Hf3Cr2Ga6 (Pmmn)

The starting structure is Materials Project mp-1190672.

Method
VASP relaxed the atoms and the lattice in PBE, with PBE PAW potentials (Cr_pv, Ga_d, Hf_pv), a 520 eV cutoff, Gaussian smearing of 0.1 eV and 5×3×4 k-points along the computed cell's own vectors. The spins are collinear and spin–orbit coupling is left out, so no moment has an orbital part. An atom's moment is the part within a sphere round it, so the atoms' moments needn't add up to the cell's.

Computing times, on virtual CPUs of a shared Intel Xeon server
Method | k-points | Work | Runs | Total CPU time
PBE (VASP) | 5×3×4 | 1 cell of 22 atoms, relaxed | 5 | 7.2 h
A total includes any relaxation, mostly from another method's geometry, and further runs for band edges, spin states, other properties or references, whose cells and meshes can differ.

The PBE formation energy is against the pure elements, each relaxed by the same method, and has no fitted corrections. In a test on known compounds, such values lay typically 0.05 eV per atom from measured enthalpies, and over 0.18 in one case of ten. It doesn't show whether the crystal is stable against other compounds.

Structure
The crystal is orthorhombic (Pmmn). Its 22-atom cell in JSON:
{"lattice_angstrom": [[5.323, 0.0, 0.0], [0.0, 8.7245, 0.0], [0.0, 0.0, 7.73]], "species": ["Cr", "Cr", "Cr", "Cr", "Ga", "Ga", "Ga", "Ga", "Ga", "Ga", "Ga", "Ga", "Ga", "Ga", "Ga", "Ga", "Hf", "Hf", "Hf", "Hf", "Hf", "Hf"], "fractional": [[0.25, 0.25, 0.5], [0.25, 0.75, 0.5], [0.75, 0.25, 0.5], [0.75, 0.75, 0.5], [0.5, 0.1872, 0.2322], [0.5, 0.8128, 0.2322], [0.0, 0.3128, 0.7678], [0.0, 0.6872, 0.7678], [0.5, 0.5, 0.6353], [0.0, 0.0, 0.3647], [0.0, 0.5, 0.4399], [0.5, 0.0, 0.5601], [0.2604, 0.5, 0.9645], [0.7396, 0.5, 0.9645], [0.2396, 0.0, 0.0355], [0.7604, 0.0, 0.0355], [0.5, 0.7791, 0.8425], [0.5, 0.2209, 0.8425], [0.0, 0.7209, 0.1575], [0.0, 0.2791, 0.1575], [0.5, 0.5, 0.2874], [0.0, 0.0, 0.7126]]}

Spin moments in μB, in the same order of atoms:
PBE: 0.00 0.00 0.00 0.00 0.00 0.00 0.00 0.00 0.00 0.00 0.00 0.00 0.00 0.00 0.00 0.00 0.00 0.00 0.00 0.00 0.00 0.00

Results
Net spin moment of the 22-atom cell: PBE gives 0.00 μB
Formation energy: PBE gives −0.345 eV/atom
Volume: PBE gives 16.32 Å³ per atom

In PBE the state given has no atom with a moment of 0.1 μB or more, and no gap or one of under 0.1 eV. Its spins started with sizes of 3 μB on Cr. The crystal was first relaxed from a start with parallel spins, and two other patterns of signs were then tried at that geometry. Both ended with much the same moments as the first. An order that wasn't tried may lie lower. The relaxation kept the symmetry of the atoms and their starting spins. Any distortions of under 0.02 Å were then averaged out.